Crystal record: Sc6CuTeSe (P-6)

This crystal was modelled from Sc6CuTe2 (P-62m) by replacing 50% of the Te by Se in an ordered pattern.

Method
We optimised the atoms and lattice with plane-wave r2SCAN in our DFT code, keeping the symmetry. For comparison we relaxed it with the hybrid HSE06 (our DFT code) and PBEsol (our DFT code).

Computing times, on virtual CPUs of a shared Intel Xeon server
Method | k-points | One run
r2SCAN (our DFT code) | 5×5×8 | 82 s on 1 CPU
PBEsol (our DFT code) | 5×5×8 | 32 s on 1 CPU
LAK (VASP) | 5×5×8 | not given
rMS-RPBEl (VASP) | 5×5×8 | not given
HISS (our DFT code) | 5×5×8 | 2.3 min on 6 CPUs
HSE06 (our DFT code) | 5×5×8 | 1.8 min on 6 CPUs
One run is the wall time to compute the 9-atom cell from scratch, at fixed geometry with those k-points, plus any analysis of its bands, orbitals and charges, which differs between methods.

HSE06 tends to make a metal's bands too wide and its moments too large, so a GGA is often nearer to measurement. The density of states is a broadened average over interpolated bands, and can be 20% or more from the value at the Fermi level itself.

Structure
The crystal is hexagonal (P-6). Its primitive cell in extended XYZ format, in Å:
9
Lattice="7.6404 0 0 -3.8202 6.6168 0 0 0 3.7193" pbc="T T T"
Sc -0.77 6.53 0
Sc 2.219 4.018 0
Sc -1.45 2.686 0
Sc 1.934 6.593 1.86
Sc 0.922 1.645 1.86
Sc -2.857 4.996 1.86
Cu 0 0 0
Se 0 4.411 1.86
Te 3.82 2.206 1.86

Properties
Property | Method and value
Formation energy (eV/atom) | r2SCAN gives −0.767, HSE06 gives −0.743, PBEsol gives −0.728
Volume per atom (Å³) | r2SCAN gives 20.89, HSE06 gives 20.98, PBEsol gives 20.15
Bulk modulus (GPa) | r2SCAN gives 78, HSE06 gives 77, PBEsol gives 81
Density of states within 0.4 eV of E_F (states/eV per atom) | r2SCAN gives 1.01, HSE06 gives 0.71, PBEsol gives 1.12

It has no band gap in r2SCAN, and the states at the Fermi level are mainly Sc d. It has none in HISS or HSE06 either.

Stability
At 0 K, PBEsol finds no imaginary vibration at the zone centre, though the machine-learned potential MACE-MPA-0 finds it unstable, with imaginary vibration in a supercell of 18 atoms (down to 29i cm⁻¹). Its r2SCAN energy of mixing from Sc6CuTe2 and Sc6CuSe2 in the P-62m structure is +4 meV/atom.